Relaxed structures: Mo3Si4C7

The amount of Sb in Mo3Si4C7 was varied, by putting it in place of one Si atom (site 2 of 4) in cells of 42 and 14 atoms. In each cell the atoms and the lattice relaxed.

Sb substituting for Si (site 2 of 4) in Mo3Si4C7 (R3m), 8.33% Sb, relaxed in r2SCAN (VASP):
42
Lattice="-0.0011 5.4053 0.001 4.6795 2.7017 0.0021 -1.5664 -0.9043 -19.2637" pbc="T T T"
C 3.111 5.4 -18.827
C 1.552 2.7 -18.663
C -0.007 5.4 -18.663
Si 1.551 2.699 -16.731
Si -0.008 5.4 -16.731
Sb 3.108 5.399 -16.696
C 1.403 0.984 -16.036
C 3.113 3.425 -16.035
C 0.138 3.683 -16.034
Mo 1.538 0.968 -13.877
Mo -0.033 3.585 -13.877
Mo 3.167 3.551 -13.876
C 3.044 5.361 -12.979
C 1.557 2.781 -12.948
C 0.066 5.363 -12.948
Si 1.556 2.706 -10.982
Si 0 5.401 -10.982
Si 3.11 5.4 -11.006
C -0.007 1.801 -10.475
C 1.558 4.503 -10.459
C 3.115 7.201 -10.473
Mo -0.018 1.805 -8.304
Mo 1.572 4.511 -8.295
Mo 3.113 7.19 -8.302
C 1.532 0.914 -7.409
C 0.015 3.613 -7.42
C 3.117 3.572 -7.408
Mo -0.035 3.583 -5.47
Mo 3.119 3.643 -5.463
Mo 1.594 6.286 -5.463
C 0.034 1.788 -4.443
C 3.125 1.838 -4.442
C 1.523 4.483 -4.443
Si 0.005 1.802 -2.585
Si 3.123 1.805 -2.584
Si 1.553 4.5 -2.584
C 0 0.01 -1.956
C 1.568 2.698 -1.955
C 3.111 5.4 -1.966
Si 0 0.024 -0.078
Si 1.58 2.69 -0.077
Si 3.098 5.392 -0.082

Sb substituting for Si (site 2 of 4) in Mo3Si4C7 (R3m), 8.33% Sb, relaxed in PBEsol (VASP):
42
Lattice="-0.0001 5.3837 -0.0001 4.6623 2.6918 -0.0003 -1.5533 -0.8968 -19.2276" pbc="T T T"
C 3.108 5.384 -18.801
C 0.001 0 -18.624
C 1.554 2.692 -18.624
Si 0.001 0 -16.695
Si 1.555 2.692 -16.695
Sb 3.109 5.384 -16.672
C 1.407 0.983 -15.979
C 3.109 3.418 -15.979
C 0.149 3.675 -15.978
Mo 1.533 0.92 -13.852
Mo 0.015 3.598 -13.852
Mo 3.117 3.559 -13.852
C 3.098 5.378 -12.957
C 1.555 2.705 -12.916
C 0.012 5.378 -12.916
Si 1.555 2.693 -10.953
Si 0.002 5.384 -10.953
Si 3.109 5.384 -10.985
C -0.002 1.797 -10.436
C 1.559 4.489 -10.433
C 3.109 7.175 -10.436
Mo -0.002 1.795 -8.291
Mo 1.559 4.489 -8.29
Mo 3.108 7.176 -8.291
C 1.551 0.9 -7.408
C 0.004 3.592 -7.415
C 3.11 3.585 -7.408
Mo -0.002 3.588 -5.476
Mo 3.108 3.59 -5.472
Mo 1.555 6.28 -5.472
C 1.549 4.483 -4.45
C 3.11 7.178 -4.45
C 0.001 1.797 -4.45
Si 0 1.798 -2.589
Si 1.55 4.484 -2.59
Si 3.111 7.176 -2.59
C 0 0.01 -1.963
C 1.562 2.687 -1.963
C 3.099 5.378 -1.964
Si 0 0.027 -0.081
Si 1.577 2.678 -0.082
Si 3.085 5.37 -0.082

Sb substituting for Si (site 2 of 4) in Mo3Si4C7 (R3m), 25% Sb, relaxed in r2SCAN (VASP):
14
Lattice="1.578 2.7332 0 -1.578 2.7332 0 0 -1.8221 19.7625" pbc="T T T"
C 0 3.644 0.265
Sb 0 3.644 2.58
C 0 1.822 3.707
Mo 0 1.822 5.726
C 0 3.644 6.675
Si 0 3.644 8.612
C 0 0 9.148
Mo 0 0 11.301
C 0 1.822 12.136
Mo 0 1.822 14.083
C 0 0 15.09
Si 0 0 16.94
C 0 3.644 17.569
Si 0 3.644 19.447

Sb substituting for Si (site 2 of 4) in Mo3Si4C7 (R3m), 25% Sb, relaxed in PBEsol (VASP):
14
Lattice="1.5702 2.7196 0 -1.5702 2.7196 0 0 -1.8131 19.7421" pbc="T T T"
C 0 3.626 0.268
Sb 0 3.626 2.566
C 0 1.813 3.727
Mo 0 1.813 5.72
C 0 3.626 6.676
Si 0 3.626 8.609
C 0 0 9.154
Mo 0 0 11.281
C 0 1.813 12.118
Mo 0 1.813 14.057
C 0 0 15.064
Si 0 0 16.918
C 0 3.626 17.546
Si 0 3.626 19.427
